Relaxed structures: Ca4Rh3H12

In Ca4Rh3H12, one H atom in 24 (1-fold site) was replaced by N, O or F. All runs used one cell of 38 atoms, in which the atoms and the lattice relaxed.

Ca4Rh3H12 (Im-3m), relaxed in r2SCAN:
{"group": "Im-3m", "cell": {"a": 7.253}, "sites": [["Ca", "8c", 0.25, 0.25, 0.25], ["H", "12d", 0, 0.25, 0.5], ["H", "12e", 0, 0, 0.2662], ["Rh", "6b", 0, 0, 0.5]]}

Ca4Rh3H12 (Im-3m), relaxed in PBEsol:
{"group": "Im-3m", "cell": {"a": 7.201}, "sites": [["Ca", "8c", 0.25, 0.25, 0.25], ["H", "12d", 0, 0.25, 0.5], ["H", "12e", 0, 0, 0.2637], ["Rh", "6b", 0, 0, 0.5]]}

Ca4Rh3H12 (Im-3m), relaxed in HSE06:
{"group": "Im-3m", "cell": {"a": 7.261}, "sites": [["Ca", "8c", 0.25, 0.25, 0.25], ["H", "12d", 0, 0.25, 0.5], ["H", "12e", 0, 0, 0.2675], ["Rh", "6b", 0, 0, 0.5]]}

N substituting for H (1-fold site) in Ca4Rh3H12 (Im-3m), 1 in 24, relaxed in r2SCAN:
{"group": "P4mm", "cell": {"a": 7.207, "c": 7.361}, "sites": [["Ca", "4d", 0.2309, 0.2309, 0.243], ["Ca", "4d", 0.2493, 0.2493, 0.7506], ["H", "1a", 0, 0, 0.7597], ["H", "1b", 0.5, 0.5, 0.2216], ["H", "1b", 0.5, 0.5, 0.7649], ["H", "2c", 0, 0.5, 0.2494], ["H", "2c", 0, 0.5, 0.7491], ["H", "4e", 0, 0.253, 0.5157], ["H", "4e", 0, 0.2684, 0.9914], ["H", "4f", 0.2327, 0.5, 0.4999], ["H", "4f", 0.2499, 0.5, 0.9973], ["N", "1a", 0, 0, 0.2506], ["Rh", "1a", 0, 0, 0.5295], ["Rh", "1b", 0.5, 0.5, 0.9951], ["Rh", "2c", 0, 0.5, 0.5016], ["Rh", "2c", 0, 0.5, 0.9934]]}

N substituting for H (1-fold site) in Ca4Rh3H12 (Im-3m), 1 in 24, relaxed in PBEsol:
{"group": "P4mm", "cell": {"a": 7.161, "c": 7.3}, "sites": [["Ca", "4d", 0.2318, 0.2318, 0.243], ["Ca", "4d", 0.2496, 0.2496, 0.7506], ["H", "1a", 0, 0, 0.7609], ["H", "1b", 0.5, 0.5, 0.2242], ["H", "1b", 0.5, 0.5, 0.7625], ["H", "2c", 0, 0.5, 0.2491], ["H", "2c", 0, 0.5, 0.7488], ["H", "4e", 0, 0.2526, 0.5153], ["H", "4e", 0, 0.2659, 0.9927], ["H", "4f", 0.2348, 0.5, 0.4988], ["H", "4f", 0.25, 0.5, 0.9982], ["N", "1a", 0, 0, 0.249], ["Rh", "1a", 0, 0, 0.5281], ["Rh", "1b", 0.5, 0.5, 0.9952], ["Rh", "2c", 0, 0.5, 0.501], ["Rh", "2c", 0, 0.5, 0.994]]}

N substituting for H (1-fold site) in Ca4Rh3H12 (Im-3m), 1 in 24, relaxed in HSE06:
{"group": "P4mm", "cell": {"a": 7.207, "c": 7.369}, "sites": [["Ca", "4d", 0.2293, 0.2293, 0.2432], ["Ca", "4d", 0.249, 0.249, 0.7507], ["H", "1a", 0, 0, 0.7603], ["H", "1b", 0.5, 0.5, 0.22], ["H", "1b", 0.5, 0.5, 0.7653], ["H", "2c", 0, 0.5, 0.25], ["H", "2c", 0, 0.5, 0.7498], ["H", "4e", 0, 0.2534, 0.5147], ["H", "4e", 0, 0.2691, 0.9908], ["H", "4f", 0.2319, 0.5, 0.5004], ["H", "4f", 0.2496, 0.5, 0.9973], ["N", "1a", 0, 0, 0.2505], ["Rh", "1a", 0, 0, 0.5304], ["Rh", "1b", 0.5, 0.5, 0.9948], ["Rh", "2c", 0, 0.5, 0.502], ["Rh", "2c", 0, 0.5, 0.9931]]}

O substituting for H (1-fold site) in Ca4Rh3H12 (Im-3m), 1 in 24, relaxed in r2SCAN:
{"group": "P4mm", "cell": {"a": 7.207, "c": 7.326}, "sites": [["Ca", "4d", 0.2326, 0.2326, 0.2452], ["Ca", "4d", 0.2518, 0.2518, 0.7494], ["H", "1a", 0, 0, 0.7564], ["H", "1b", 0.5, 0.5, 0.2265], ["H", "1b", 0.5, 0.5, 0.7659], ["H", "2c", 0, 0.5, 0.2485], ["H", "2c", 0, 0.5, 0.7483], ["H", "4e", 0, 0.2522, 0.5158], ["H", "4e", 0, 0.268, 0.9906], ["H", "4f", 0.2338, 0.5, 0.4974], ["H", "4f", 0.2505, 0.5, 0.9997], ["O", "1a", 0, 0, 0.246], ["Rh", "1a", 0, 0, 0.5324], ["Rh", "1b", 0.5, 0.5, 0.9983], ["Rh", "2c", 0, 0.5, 0.4992], ["Rh", "2c", 0, 0.5, 0.9951]]}

O substituting for H (1-fold site) in Ca4Rh3H12 (Im-3m), 1 in 24, relaxed in PBEsol:
{"group": "P4mm", "cell": {"a": 7.161, "c": 7.272}, "sites": [["Ca", "4d", 0.2328, 0.2328, 0.2455], ["Ca", "4d", 0.2519, 0.2519, 0.7493], ["H", "1a", 0, 0, 0.7585], ["H", "1b", 0.5, 0.5, 0.2287], ["H", "1b", 0.5, 0.5, 0.7636], ["H", "2c", 0, 0.5, 0.2482], ["H", "2c", 0, 0.5, 0.7481], ["H", "4e", 0, 0.252, 0.5158], ["H", "4e", 0, 0.2658, 0.9909], ["H", "4f", 0.2359, 0.5, 0.4965], ["H", "4f", 0.2505, 0.5, 0.0004], ["O", "1a", 0, 0, 0.2445], ["Rh", "1a", 0, 0, 0.5317], ["Rh", "1b", 0.5, 0.5, 0.9983], ["Rh", "2c", 0, 0.5, 0.4989], ["Rh", "2c", 0, 0.5, 0.9953]]}

O substituting for H (1-fold site) in Ca4Rh3H12 (Im-3m), 1 in 24, relaxed in HSE06:
{"group": "P4mm", "cell": {"a": 7.207, "c": 7.328}, "sites": [["Ca", "4d", 0.2322, 0.2322, 0.2454], ["Ca", "4d", 0.2518, 0.2518, 0.7493], ["H", "1a", 0, 0, 0.7553], ["H", "1b", 0.5, 0.5, 0.2258], ["H", "1b", 0.5, 0.5, 0.7663], ["H", "2c", 0, 0.5, 0.2491], ["H", "2c", 0, 0.5, 0.7486], ["H", "4e", 0, 0.2523, 0.5156], ["H", "4e", 0, 0.2685, 0.9904], ["H", "4f", 0.2333, 0.5, 0.4976], ["H", "4f", 0.2506, 0.5, 0.9998], ["O", "1a", 0, 0, 0.2466], ["Rh", "1a", 0, 0, 0.5312], ["Rh", "1b", 0.5, 0.5, 0.9982], ["Rh", "2c", 0, 0.5, 0.4995], ["Rh", "2c", 0, 0.5, 0.995]]}

F substituting for H (1-fold site) in Ca4Rh3H12 (Im-3m), 1 in 24, relaxed in r2SCAN:
{"group": "P4mm", "cell": {"a": 7.227, "c": 7.341}, "sites": [["Ca", "4d", 0.2437, 0.2437, 0.2467], ["Ca", "4d", 0.2507, 0.2507, 0.7494], ["F", "1a", 0, 0, 0.2303], ["H", "1a", 0, 0, 0.762], ["H", "1b", 0.5, 0.5, 0.23], ["H", "1b", 0.5, 0.5, 0.7693], ["H", "2c", 0, 0.5, 0.2472], ["H", "2c", 0, 0.5, 0.7484], ["H", "4e", 0, 0.2526, 0.514], ["H", "4e", 0, 0.2678, 0.9923], ["H", "4f", 0.2338, 0.5, 0.4954], ["H", "4f", 0.2499, 0.5, 0], ["Rh", "1a", 0, 0, 0.5409], ["Rh", "1b", 0.5, 0.5, 0.0009], ["Rh", "2c", 0, 0.5, 0.4951], ["Rh", "2c", 0, 0.5, 0.9969]]}

F substituting for H (1-fold site) in Ca4Rh3H12 (Im-3m), 1 in 24, relaxed in PBEsol:
{"group": "P4mm", "cell": {"a": 7.18, "c": 7.283}, "sites": [["Ca", "4d", 0.2437, 0.2437, 0.2469], ["Ca", "4d", 0.2511, 0.2511, 0.7496], ["F", "1a", 0, 0, 0.2273], ["H", "1a", 0, 0, 0.7643], ["H", "1b", 0.5, 0.5, 0.2329], ["H", "1b", 0.5, 0.5, 0.7673], ["H", "2c", 0, 0.5, 0.2473], ["H", "2c", 0, 0.5, 0.7477], ["H", "4e", 0, 0.2519, 0.5149], ["H", "4e", 0, 0.2655, 0.9912], ["H", "4f", 0.2361, 0.5, 0.4953], ["H", "4f", 0.2499, 0.5, 0.0003], ["Rh", "1a", 0, 0, 0.54], ["Rh", "1b", 0.5, 0.5, 0.0013], ["Rh", "2c", 0, 0.5, 0.4954], ["Rh", "2c", 0, 0.5, 0.9969]]}

F substituting for H (1-fold site) in Ca4Rh3H12 (Im-3m), 1 in 24, relaxed in HSE06:
{"group": "P4mm", "cell": {"a": 7.232, "c": 7.352}, "sites": [["Ca", "4d", 0.2439, 0.2439, 0.2468], ["Ca", "4d", 0.2505, 0.2505, 0.7494], ["F", "1a", 0, 0, 0.231], ["H", "1a", 0, 0, 0.7613], ["H", "1b", 0.5, 0.5, 0.2283], ["H", "1b", 0.5, 0.5, 0.7698], ["H", "2c", 0, 0.5, 0.2467], ["H", "2c", 0, 0.5, 0.7501], ["H", "4e", 0, 0.2535, 0.5151], ["H", "4e", 0, 0.2689, 0.9923], ["H", "4f", 0.2328, 0.5, 0.4951], ["H", "4f", 0.2506, 0.5, 0.9994], ["Rh", "1a", 0, 0, 0.5414], ["Rh", "1b", 0.5, 0.5, 0.0001], ["Rh", "2c", 0, 0.5, 0.4943], ["Rh", "2c", 0, 0.5, 0.9969]]}
